Computed properties of ScZnNiIn (F-43m)

ScZnNiIn was built from ScIrNiIn (F-43m) by replacing Ir by Zn.

Structure relaxed by r2SCAN in our DFT code. Relaxed separately: the hybrid HSE06 (our DFT code).

Computing times, on virtual CPUs of a shared AMD EPYC server
Method | k-points | One run
r2SCAN (our DFT code) | 10×10×10 | 30 s on 1 CPU
TPSS (VASP) | 10×10×10 | not given
HSE06 (our DFT code) | 8×8×8 | 32 s on 4 CPUs
PBEsol+DMFT (w2dynamics) | 16×16×16 | not given
One run is the wall time to compute the 4-atom cell from scratch, at fixed geometry with those k-points, plus any analysis of its bands, orbitals and charges, which differs between methods. DMFT's k-points and times are for primitive cells, which can have fewer atoms, and one run covers its bands and all the iterations of its loop.

The properties listed below are for a state with no moment on Ni. The plasma energy is the unscreened one, from the bands' slopes on the Fermi surface, which was sampled on a fine grid of its own, and not on the k-mesh. It is not the plasmon's energy, which is shifted by transitions between bands. Among metals that have been measured, Drude fits to optical data mostly come within 10% of such values for simple and noble metals. They are up to about 40% lower for transition metals and their compounds, and lower still for strongly correlated ones. The resistivity is only the part that phonons cause in a perfect, ordered crystal, by the Boltzmann equation with harmonic phonons and no thermal expansion. In tests, half of 74 compounds measured 1.1 to 2 times r2SCAN's value, or 1.2 to 2.1 times PBEsol's, in part from their defects. A quarter measured more, carbides often several times as much, and a few about a third less than was computed. HSE06 tends to make a metal's bands too wide and its moments too large, so a GGA is often nearer to measurement.

The crystal is cubic (F-43m). Its primitive cell in fractional coordinates:
a, b, c = 4.509, 4.509, 4.509 Å; α, β, γ = 60°, 60°, 60°
Sc 0 0 0
Ni 0.75 0.75 0.75
In 0.5 0.5 0.5
Zn 0.25 0.25 0.25

Property | Method and value
Formation energy (eV/atom) | r2SCAN gives −0.390, HSE06 gives −0.410
Volume per atom (Å³) | r2SCAN gives 16.20, HSE06 gives 16.40
Resistivity from phonons at 300 K (mean over directions), in μΩ cm | r2SCAN gives 25.7
Drude plasma energy (mean over directions), in eV | r2SCAN gives 4.27

It has no band gap in r2SCAN, and the states at the Fermi level are mainly Sc d and Ni d. It has none in HSE06 either. Dynamical mean-field theory (PBEsol+DMFT in w2dynamics; U = 8.5 eV and J = 0.93 eV on Ni d) describes the paramagnet at 600 K. Such results depend on U and J. The paramagnet is a Fermi liquid. It has a mass enhancement of 1.2 and no large unscreened d moment.

At 0 K, r2SCAN finds no imaginary vibration in a supercell of 256 atoms, though the machine-learned potential MACE-MPA-0 finds a vibration that is very soft or unstable.